Crystal record: GaSbNP (Pmm2)

This crystal was derived from GaAlNP (Pmm2; itself made from GaAlN2 by substitution) by replacing Al by Sb.

How was it computed?
The geometry is from PBEsol (VASP, 520 eV cutoff) under symmetry constraints. Values from the machine-learned potential PET-MAD-S 1.6 follow a separate relaxation.

Computing times, on virtual CPUs of a shared server
Method | k-points | One run
PBEsol (VASP) | 11×11×8 | 80 s on 1 CPU
r2SCAN (VASP) | 11×11×8 | 8.5 min on 1 CPU
PET-MAD-S 1.6 | n/a | under 1 s on 1 CPU
One run is the wall time to compute the 4-atom cell from scratch, at fixed geometry with those k-points, plus any analysis of its bands, orbitals and charges, which differs between methods.

The cell's proportions changed by 28% as it relaxed. A machine-learned potential finds that this structure, once disturbed, distorts and gains at least 97 meV per atom. The density of states is a broadened average over interpolated bands, and can be 20% or more from the value at the Fermi level itself. The formation energy's elemental references include orthorhombic P. The Fermi velocity is from interpolated bands, which at times puts it 10 to 20% too low.

What does the calculation predict?
Property | Method and value
Formation energy (eV/atom) | PBEsol gives 0.164, PET-MAD-S 1.6 gives 0.194
Volume per atom (Å³) | PBEsol gives 17.79, PET-MAD-S 1.6 gives 17.76
Density of states at E_F (states/eV per atom) | PBEsol gives 0.29
Mean Fermi velocity (10⁵ m/s) | PBEsol gives 5.2

It has no band gap in PBEsol.

What is known of its stability?
At 0 K, PET-MAD-S 1.6 finds it unstable against strain. In PBEsol it is unstable against its elements.

Where are the atoms?
Orthorhombic, Pmm2 (No. 25), with a = 3.456 Å, b = 4.332 Å, c = 4.753 Å
N 1c (1/2, 0, 0.258)
Sb 1d (1/2, 1/2, 0.399)
P 1b (0, 1/2, 0.800)
Ga 1a (0, 0, 0.044)